Trigonal GaAl5P4As2 from first principles

The starting structure is that of AlP (F-43m), with 1/3 of the P replaced by As and 1/6 of the Al replaced by Ga in one ordered arrangement.

How was it computed?
We optimised the atoms and lattice with plane-wave r2SCAN in our DFT code, keeping the symmetry. For comparison we relaxed it with PBEsol (our DFT code) and the machine-learned potential PET-OMat-S.

Computing times, on virtual CPUs of a shared AMD EPYC server
Method | k-points | One run
r2SCAN (our DFT code) | 7×7×1 | 40 s on 1 CPU
r2SCAN (VASP) | 7×7×1 | not given
PBEsol (our DFT code) | 7×7×1 | 24 s on 1 CPU
TASK (VASP) | 7×7×1 | not given
r2SCAN+D3(BJ)-ATM (our DFT code) | 7×7×1 | 25 s on 1 CPU
HSE06 (our DFT code) | 3×3×1 | 43 s on 1 CPU
MN15 (VASP) | 4×4×1 | not given
HSE06 (VASP) | 3×3×1 | not given
PET-OMat-S | n/a | under 1 s on 1 CPU
One run is the wall time to compute the 12-atom cell from scratch, at fixed geometry with those k-points, plus any analysis of its bands, orbitals and charges, which differs between methods. Semilocal runs correct the energies, forces and stresses of HSE06 (our DFT code) and HSE06 (VASP) for a coarse k-mesh, and a single run's time leaves them out.

The formation energy's elemental references include orthorhombic P. The hardness isn't simulated, but is estimated as 0.151 times the shear modulus, by Teter's empirical rule. In tests on known covalent crystals, that was typically within 20% of the measured hardness, and at times 50% off. It leaves out the hardening of real samples by alloying, dopants and other defects.

Where are the atoms?
The crystal is trigonal (P3m1). Its primitive cell in fractional coordinates:
a, b, c = 3.919, 3.919, 19.192 Å; α, β, γ = 90°, 90°, 120°
Al 0 0 0.0017
Al 0.6667 0.3333 0.8287
Al 0.3333 0.6667 0.665
Al 0 0 0.5011
Al 0.3333 0.6667 0.1652
P 0.3333 0.6667 0.7888
P 0 0 0.6249
P 0.6667 0.3333 0.4614
P 0 0 0.1254
Ga 0.6667 0.3333 0.3382
As 0.6667 0.3333 0.9566
As 0.3333 0.6667 0.293

Ga has 3 As at 2.42 and 1 P at 2.36 Å.

What does the calculation predict?
Property | r2SCAN | PBEsol | PET-OMat-S
Formation energy (eV/atom) | −0.671 | −0.502 | −0.543
Bulk modulus (GPa) | n/a | 82 | 76
Vickers hardness estimate (GPa) | n/a | 6.7 | 6.7
Shear modulus (GPa) | n/a | 44 | 44

What is known of its stability?
At 0 K, PBEsol finds no imaginary vibration at the zone centre.